Relaxed structures: VNbMoP3

In VNbMoP3, a fraction x of the Mo atoms was replaced by W. Every composition used one cell of 12 atoms with 2 of these sites, and the atoms and the lattice relaxed.

VNbMoP3 (R3), relaxed in optB86b-vdW (VASP):
{"group": "R3", "cell": {"a": 5.599, "c": 9.689}, "sites": [["Mo", "3a", 0, 0, 0.6694], ["Nb", "3a", 0, 0, 0.9984], ["P", "9b", 0.0118, 0.3387, 0.1667], ["V", "3a", 0, 0, 0.3322]]}

VNbMoP3 (R3), relaxed in OFR2 (VASP):
{"group": "R3", "cell": {"a": 5.594, "c": 9.62}, "sites": [["Mo", "3a", 0, 0, 0.6691], ["Nb", "3a", 0, 0, 0.9985], ["P", "9b", 0.0107, 0.3377, 0.1666], ["V", "3a", 0, 0, 0.3325]]}

V2Nb2MoWP6 (R3), relaxed in PBEsol (our DFT code):
{"group": "R3", "cell": {"a": 5.551, "c": 19.243}, "sites": [["Mo", "3a", 0, 0, 0.8347], ["Nb", "3a", 0, 0, 0.4991], ["Nb", "3a", 0, 0, 0.9992], ["P", "9b", 0.0041, 0.6598, 0.9166], ["P", "9b", 0.0044, 0.6593, 0.4167], ["V", "3a", 0, 0, 0.1662], ["V", "3a", 0, 0, 0.666], ["W", "3a", 0, 0, 0.3348]]}

V2Nb2MoWP6 (R3), relaxed in optB86b-vdW (VASP):
{"group": "R3", "cell": {"a": 5.6, "c": 19.384}, "sites": [["Mo", "3a", 0, 0, 0.8347], ["Nb", "3a", 0, 0, 0.4992], ["Nb", "3a", 0, 0, 0.9992], ["P", "9b", 0.0048, 0.6602, 0.9166], ["P", "9b", 0.0051, 0.6599, 0.4167], ["V", "3a", 0, 0, 0.1661], ["V", "3a", 0, 0, 0.666], ["W", "3a", 0, 0, 0.3348]]}

V2Nb2MoWP6 (R3), relaxed in OFR2 (VASP):
{"group": "R3", "cell": {"a": 5.593, "c": 19.243}, "sites": [["Mo", "3a", 0, 0, 0.1655], ["Nb", "3a", 0, 0, 0.0007], ["Nb", "3a", 0, 0, 0.5007], ["P", "9b", 0.0104, 0.673, 0.4167], ["P", "9b", 0.0106, 0.6731, 0.9167], ["V", "3a", 0, 0, 0.3338], ["V", "3a", 0, 0, 0.8337], ["W", "3a", 0, 0, 0.6654]]}

V2Nb2MoWP6 (R3), relaxed in HSE06 (our DFT code):
{"group": "R3", "cell": {"a": 5.558, "c": 19.205}, "sites": [["Mo", "3a", 0, 0, 0.1653], ["Nb", "3a", 0, 0, 0.0008], ["Nb", "3a", 0, 0, 0.5009], ["P", "9b", 0.0112, 0.6738, 0.4168], ["P", "9b", 0.0124, 0.6745, 0.9166], ["V", "3a", 0, 0, 0.3338], ["V", "3a", 0, 0, 0.8337], ["W", "3a", 0, 0, 0.6652]]}

VNbWP3 (R3), relaxed in r2SCAN (our DFT code):
{"group": "R3", "cell": {"a": 5.615, "c": 9.626}, "sites": [["Nb", "3a", 0, 0, 0.9988], ["P", "9b", 0.0103, 0.3377, 0.1666], ["V", "3a", 0, 0, 0.3324], ["W", "3a", 0, 0, 0.669]]}

VNbWP3 (R3), relaxed in PBEsol (our DFT code):
{"group": "R3", "cell": {"a": 5.553, "c": 9.624}, "sites": [["Nb", "3a", 0, 0, 0.9983], ["P", "9b", 0.0112, 0.3372, 0.1666], ["V", "3a", 0, 0, 0.3322], ["W", "3a", 0, 0, 0.6696]]}
